Relaxed structures: Bi3SbSe2Te4

In Bi3SbSe2Te4, every Bi atom was replaced by Sc or As. Each began in the structure of Bi3SbSe2Te4, and the atoms and the lattice relaxed within its symmetry.

Sc3SbSe2Te4 (R3m), relaxed in rVV10:
{"group": "R3m", "cell": {"a": 4.133, "c": 60.026}, "sites": [["Sb", "3a", 0, 0, 0.699], ["Sc", "3a", 0, 0, 0.1987], ["Sc", "3a", 0, 0, 0.2971], ["Sc", "3a", 0, 0, 0.8003], ["Se", "3a", 0, 0, 0.1132], ["Se", "3a", 0, 0, 0.6102], ["Te", "3a", 0, 0, 0.3953], ["Te", "3a", 0, 0, 0.4993], ["Te", "3a", 0, 0, 0.8912], ["Te", "3a", 0, 0, 0.9957]]}

Sc3SbSe2Te4 (R3m), relaxed in HSE06+D3(BJ):
{"group": "R3m", "cell": {"a": 4.01, "c": 58.027}, "sites": [["Sb", "3a", 0, 0, 0.3009], ["Sc", "3a", 0, 0, 0.2001], ["Sc", "3a", 0, 0, 0.7026], ["Sc", "3a", 0, 0, 0.8012], ["Se", "3a", 0, 0, 0.3904], ["Se", "3a", 0, 0, 0.8881], ["Te", "3a", 0, 0, 0.0036], ["Te", "3a", 0, 0, 0.1079], ["Te", "3a", 0, 0, 0.5009], ["Te", "3a", 0, 0, 0.6045]]}

As3SbSe2Te4 (R3m), relaxed in r2SCAN+D3(BJ):
{"group": "R3m", "cell": {"a": 4.021, "c": 57.996}, "sites": [["As", "3a", 0, 0, 0.1984], ["As", "3a", 0, 0, 0.7026], ["As", "3a", 0, 0, 0.8011], ["Sb", "3a", 0, 0, 0.3011], ["Se", "3a", 0, 0, 0.3924], ["Se", "3a", 0, 0, 0.8885], ["Te", "3a", 0, 0, 0.0048], ["Te", "3a", 0, 0, 0.1069], ["Te", "3a", 0, 0, 0.5007], ["Te", "3a", 0, 0, 0.6033]]}

As3SbSe2Te4 (R3m), relaxed in rVV10:
{"group": "R3m", "cell": {"a": 4.139, "c": 57.636}, "sites": [["As", "3a", 0, 0, 0.2003], ["As", "3a", 0, 0, 0.2964], ["As", "3a", 0, 0, 0.8007], ["Sb", "3a", 0, 0, 0.7001], ["Se", "3a", 0, 0, 0.1098], ["Se", "3a", 0, 0, 0.6058], ["Te", "3a", 0, 0, 0.3984], ["Te", "3a", 0, 0, 0.499], ["Te", "3a", 0, 0, 0.8947], ["Te", "3a", 0, 0, 0.9948]]}

As3SbSe2Te4 (R3m), relaxed in HSE06+D3(BJ):
{"group": "R3m", "cell": {"a": 3.955, "c": 55.924}, "sites": [["As", "3a", 0, 0, 0.1997], ["As", "3a", 0, 0, 0.2966], ["As", "3a", 0, 0, 0.801], ["Sb", "3a", 0, 0, 0.6998], ["Se", "3a", 0, 0, 0.11], ["Se", "3a", 0, 0, 0.606], ["Te", "3a", 0, 0, 0.3986], ["Te", "3a", 0, 0, 0.4991], ["Te", "3a", 0, 0, 0.8945], ["Te", "3a", 0, 0, 0.9948]]}
